Relaxed structures: GaAlO3

In GaAlO3, every Ga atom was replaced by Sc, Y, In or Bi. Each began in the structure of GaAlO3, and the atoms and the lattice relaxed within its symmetry.

ScAlO3 (R3c), held on the lattice of GaAlO3, relaxed in PBEsol (VASP):
{"group": "R3c", "cell": {"a": 4.89, "c": 13.201}, "sites": [["Al", "6a", 0, 0, 0.3494], ["O", "18b", 0.0644, 0.3459, 0.4222], ["Sc", "6a", 0, 0, 0.1339]]}
